Monoclinic WSn3S2Se6 from first principles

This crystal was built from TaSn3S2Se6 (P2/m; itself made from SnSe2 by substitution) by replacing Ta by W.

The geometry is from rev-vdW-DF2 (VASP, 500 eV cutoff) under symmetry constraints. Values from r2SCAN+rVV10 (VASP) follow a separate relaxation.

Computing times, on virtual CPUs of a shared Intel Xeon server
Method | k-points | One run
rev-vdW-DF2 (VASP) | 6×9×3 | 2.3 min on 8 CPUs
r2SCAN+rVV10 (VASP) | 6×9×3 | 3.4 min on 16 CPUs
One run is the wall time to compute the 12-atom cell from scratch, at fixed geometry with those k-points, plus any analysis of its bands, orbitals and charges, which differs between methods.

The formation energy's elemental references include the S8 molecule. The density of states is a broadened average over interpolated bands, and can be 20% or more from the value at the Fermi level itself.

Property | Method and value
Formation energy (eV/atom) | rev-vdW-DF2 gives −0.331, r2SCAN+rVV10 gives −0.397
Volume per atom (Å³) | rev-vdW-DF2 gives 24.42, r2SCAN+rVV10 gives 24.64
Density of states within 0.4 eV of E_F (states/eV per atom) | rev-vdW-DF2 gives 0.36, r2SCAN+rVV10 gives 0.32

It has no band gap in rev-vdW-DF2, and the states at the Fermi level are mainly W d and Se p. The hybrid HSE06 in the program VASP has no result, as it failed a test of convergence.

{"space_group": "P2/m (No. 10)", "abc_angstrom": [5.867, 3.703, 13.49], "angles": [90, 90.61, 90], "sites": [["S", "2n", 0.2566, 0.5, 0.1634], ["Se", "2m", 0.7251, 0, 0.0824], ["Se", "2m", 0.2542, 0, 0.4226], ["Se", "2n", 0.2538, 0.5, 0.6493], ["Sn", "2m", 0.0129, 0, 0.2447], ["Sn", "1b", 0, 0.5, 0], ["W", "1f", 0, 0.5, 0.5]]}